Computed properties of MgHfNbC (P2/m)

MgHfNbC was modelled from MgHf2C (R-3m) by making a 1 + 1 superlattice of Hf and Nb (11-20) planes (on the ordered crystal's own axes).

Method
We optimised the atoms and lattice with plane-wave r2SCAN in our DFT code, keeping the symmetry. For comparison we relaxed it with the hybrid HSE06 (our DFT code), PBEsol (our DFT code) and the machine-learned potential PET-MAD-S 1.6.

Computing times, on virtual CPUs of a shared AMD EPYC server
Method | k-points | One run
r2SCAN (our DFT code) | 11×7×5 | 90 s on 1 CPU
r2SCAN (VASP) | 11×7×5 | not given
PBEsol (our DFT code) | 11×7×5 | 58 s on 1 CPU
OFR2 (VASP) | 11×7×5 | not given
r2SCAN+SOC (our DFT code) | 11×7×5 | 84 s on 4 CPUs
HSE06 (our DFT code) | 10×7×5 | 54 s on 8 CPUs
PET-MAD-S 1.6 | n/a | 1.1 s on 1 CPU
PBEsol+DMFT (w2dynamics) | 10×6×4 | not given
One run is the wall time to compute the 8-atom cell from scratch, at fixed geometry with those k-points, plus any analysis of its bands, orbitals and charges, which differs between methods. DMFT's k-points and times are for primitive cells, which can have fewer atoms, and one run covers its bands and all the iterations of its loop.

The formation energy's elemental references include diamond-cubic C. HSE06 tends to make a metal's bands too wide and its moments too large, so a GGA is often nearer to measurement. The density of states is a broadened average over interpolated bands, and can be 20% or more from the value at the Fermi level itself.

Structure
data_MgHfNbC
_symmetry_space_group_name_H-M 'P2/m'
_symmetry_Int_Tables_number 10
_cell_length_a 5.474
_cell_length_b 3.23
_cell_length_c 7.988
_cell_angle_alpha 90
_cell_angle_beta 106.06
_cell_angle_gamma 90
loop_
_atom_site_label
_atom_site_fract_x
_atom_site_fract_y
_atom_site_fract_z
C1 0.5 0 0.5
C2 0 0.5 0.5
Mg1 0 0 0
Mg2 0.5 0.5 0
Nb1 0.2295 0 0.6548
Hf1 0.2658 0.5 0.3336

Stability
At 0 K, PBEsol finds no imaginary vibration at the zone centre.

Properties
Property | Method and value
Formation energy (eV/atom) | r2SCAN gives −0.450, HSE06 gives −0.450, PBEsol gives −0.403, PET-MAD-S 1.6 gives −0.481
Volume per atom (Å³) | r2SCAN gives 16.96, HSE06 gives 16.94, PBEsol gives 16.61, PET-MAD-S 1.6 gives 16.86
Bulk modulus (GPa) | PET-MAD-S 1.6 gives 103
Density of states within 0.4 eV of E_F (states/eV per atom) | r2SCAN gives 0.54, HSE06 gives 0.44, PBEsol gives 0.58

It has no band gap in r2SCAN, and the states at the Fermi level are mainly Nb d and Hf d. It has none in HSE06 either. Dynamical mean-field theory (PBEsol+DMFT in w2dynamics; U = 3 eV and J = 0.48 eV on Nb d) describes the paramagnet at 600 K. Such results depend on U and J. The paramagnet is a Fermi liquid. It has a mass enhancement of 1.1 and no large unscreened d moment.